Relaxed structures: SrPd2PAs

The amount of K in SrPd2PAs was varied, by putting it in place of one Sr atom in cells of 30 and 20 atoms. In each cell the atoms and the lattice relaxed.

K substituting for Sr in SrPd2PAs (P4mm), 16.7% K, relaxed in PBE (VASP):
30
Lattice="4.2859 4.2846 -5.3362 4.2859 -4.2846 -5.3362 -8.5661 4.2846 -5.3315" pbc="T T T"
Pd 4.289 2.139 -13.257
Pd 0.008 2.132 -13.232
Pd -2.138 4.285 -13.237
P -2.138 2.143 -12.043
P 2.15 2.14 -12.029
P -2.138 6.426 -12.043
Sr 0.001 4.285 -10.68
As 2.141 2.138 -9.454
As -2.141 2.145 -9.431
As -2.141 6.424 -9.431
Pd 4.284 -2.131 -7.955
Pd 4.284 2.131 -7.955
Pd -6.427 4.285 -7.953
Pd 2.132 4.285 -7.952
Pd -2.131 0 -7.897
Pd 2.138 0 -7.929
Pd 0.003 2.146 -7.921
Pd -4.278 2.153 -7.896
Pd -2.123 4.285 -7.913
P 2.143 -2.138 -6.709
P -2.136 2.144 -6.693
P 2.143 2.138 -6.709
Sr 0.003 0 -5.353
Sr 4.287 0 -5.356
Sr 0.023 4.285 -5.351
Sr -4.305 4.285 -5.349
As 2.149 -2.143 -4.102
As -2.145 2.147 -4.118
As 2.149 2.143 -4.102
K 0.001 0 -0.008

K substituting for Sr in SrPd2PAs (P4mm), 25% K, relaxed in PBE (VASP):
{"group": "I4mm", "cell": {"a": 8.585, "c": 10.624}, "sites": [["As", "8c", 0.2498, 0.2498, 0.1153], ["K", "2a", 0, 0, 0.9995], ["P", "8c", 0.2498, 0.2498, 0.3719], ["Pd", "8d", 0, 0.2504, 0.7548], ["Pd", "8d", 0, 0.2508, 0.2593], ["Sr", "2a", 0, 0, 0.4987], ["Sr", "4b", 0, 0.5, 0.4984]]}
